Relaxed structures: AlB3N3P

In AlB3N3P, every Al atom was replaced by Ga or In. Each began in the structure of AlB3N3P, and the atoms and the lattice relaxed within its symmetry.

AlB3N3P (R3m), relaxed in LDA (VASP):
{"group": "R3m", "cell": {"a": 2.837, "c": 28.669}, "sites": [["Al", "3a", 0, 0, 0.7387], ["B", "3a", 0, 0, 0.2552], ["B", "3a", 0, 0, 0.5172], ["B", "3a", 0, 0, 0.9932], ["N", "3a", 0, 0, 0.0459], ["N", "3a", 0, 0, 0.3082], ["N", "3a", 0, 0, 0.5708], ["P", "3a", 0, 0, 0.8209]]}

AlB3N3P (R3m), relaxed in r2SCAN-L (VASP):
{"group": "R3m", "cell": {"a": 2.879, "c": 28.669}, "sites": [["Al", "3a", 0, 0, 0.2611], ["B", "3a", 0, 0, 0.0064], ["B", "3a", 0, 0, 0.4842], ["B", "3a", 0, 0, 0.7449], ["N", "3a", 0, 0, 0.4296], ["N", "3a", 0, 0, 0.6916], ["N", "3a", 0, 0, 0.9532], ["P", "3a", 0, 0, 0.179]]}

AlB3N3P (R3m), relaxed in HSE12s (our DFT code):
{"group": "R3m", "cell": {"a": 2.853, "c": 28.542}, "sites": [["Al", "3a", 0, 0, 0.7384], ["B", "3a", 0, 0, 0.2551], ["B", "3a", 0, 0, 0.5164], ["B", "3a", 0, 0, 0.9933], ["N", "3a", 0, 0, 0.0464], ["N", "3a", 0, 0, 0.3084], ["N", "3a", 0, 0, 0.5706], ["P", "3a", 0, 0, 0.8213]]}

GaB3N3P (R3m), relaxed in PBEsol (our DFT code):
{"group": "R3m", "cell": {"a": 2.887, "c": 28.7}, "sites": [["B", "3a", 0, 0, 0.2549], ["B", "3a", 0, 0, 0.5161], ["B", "3a", 0, 0, 0.9929], ["Ga", "3a", 0, 0, 0.7409], ["N", "3a", 0, 0, 0.0452], ["N", "3a", 0, 0, 0.3079], ["N", "3a", 0, 0, 0.5703], ["P", "3a", 0, 0, 0.8217]]}

GaB3N3P (R3m), relaxed in HSE06 (our DFT code):
{"group": "R3m", "cell": {"a": 2.889, "c": 28.643}, "sites": [["B", "3a", 0, 0, 0.007], ["B", "3a", 0, 0, 0.4839], ["B", "3a", 0, 0, 0.745], ["Ga", "3a", 0, 0, 0.2594], ["N", "3a", 0, 0, 0.4297], ["N", "3a", 0, 0, 0.692], ["N", "3a", 0, 0, 0.9547], ["P", "3a", 0, 0, 0.1781]]}

GaB3N3P (R3m), relaxed in HSE12s (our DFT code):
{"group": "R3m", "cell": {"a": 2.881, "c": 28.562}, "sites": [["B", "3a", 0, 0, 0.255], ["B", "3a", 0, 0, 0.5161], ["B", "3a", 0, 0, 0.993], ["Ga", "3a", 0, 0, 0.7404], ["N", "3a", 0, 0, 0.0453], ["N", "3a", 0, 0, 0.308], ["N", "3a", 0, 0, 0.5703], ["P", "3a", 0, 0, 0.8219]]}

GaB3N3P (R3m), relaxed in LDA (CP2K):
{"group": "R3m", "cell": {"a": 2.871, "c": 28.528}, "sites": [["B", "3a", 0, 0, 0.2549], ["B", "3a", 0, 0, 0.5159], ["B", "3a", 0, 0, 0.9929], ["Ga", "3a", 0, 0, 0.7411], ["N", "3a", 0, 0, 0.0452], ["N", "3a", 0, 0, 0.308], ["N", "3a", 0, 0, 0.5702], ["P", "3a", 0, 0, 0.8219]]}

InB3N3P (R3m), unstable to distortion according to a learned potential, relaxed in PBEsol (our DFT code):
{"group": "R3m", "cell": {"a": 2.973, "c": 29.857}, "sites": [["B", "3a", 0, 0, 0.0096], ["B", "3a", 0, 0, 0.4813], ["B", "3a", 0, 0, 0.7446], ["In", "3a", 0, 0, 0.2567], ["N", "3a", 0, 0, 0.4293], ["N", "3a", 0, 0, 0.6946], ["N", "3a", 0, 0, 0.9607], ["P", "3a", 0, 0, 0.1732]]}

InB3N3P (R3m), unstable to distortion according to a learned potential, relaxed in LDA (VASP):
{"group": "R3m", "cell": {"a": 2.954, "c": 29.68}, "sites": [["B", "3a", 0, 0, 0.0096], ["B", "3a", 0, 0, 0.4813], ["B", "3a", 0, 0, 0.7447], ["In", "3a", 0, 0, 0.2566], ["N", "3a", 0, 0, 0.4293], ["N", "3a", 0, 0, 0.6946], ["N", "3a", 0, 0, 0.9607], ["P", "3a", 0, 0, 0.1732]]}

InB3N3P (R3m), unstable to distortion according to a learned potential, relaxed in r2SCAN-L (VASP):
{"group": "R3m", "cell": {"a": 3.001, "c": 29.914}, "sites": [["B", "3a", 0, 0, 0.2555], ["B", "3a", 0, 0, 0.5184], ["B", "3a", 0, 0, 0.9907], ["In", "3a", 0, 0, 0.7431], ["N", "3a", 0, 0, 0.0394], ["N", "3a", 0, 0, 0.3053], ["N", "3a", 0, 0, 0.5705], ["P", "3a", 0, 0, 0.8271]]}

InB3N3P (R3m), unstable to distortion according to a learned potential, relaxed in HSE06 (our DFT code):
{"group": "R3m", "cell": {"a": 2.978, "c": 29.762}, "sites": [["B", "3a", 0, 0, 0.0095], ["B", "3a", 0, 0, 0.4813], ["B", "3a", 0, 0, 0.7446], ["In", "3a", 0, 0, 0.2571], ["N", "3a", 0, 0, 0.4294], ["N", "3a", 0, 0, 0.6945], ["N", "3a", 0, 0, 0.9604], ["P", "3a", 0, 0, 0.1732]]}

InB3N3P (R3m), unstable to distortion according to a learned potential, relaxed in HSE12s (our DFT code):
{"group": "R3m", "cell": {"a": 2.97, "c": 29.672}, "sites": [["B", "3a", 0, 0, 0.2555], ["B", "3a", 0, 0, 0.5187], ["B", "3a", 0, 0, 0.9905], ["In", "3a", 0, 0, 0.7427], ["N", "3a", 0, 0, 0.0396], ["N", "3a", 0, 0, 0.3055], ["N", "3a", 0, 0, 0.5706], ["P", "3a", 0, 0, 0.8268]]}
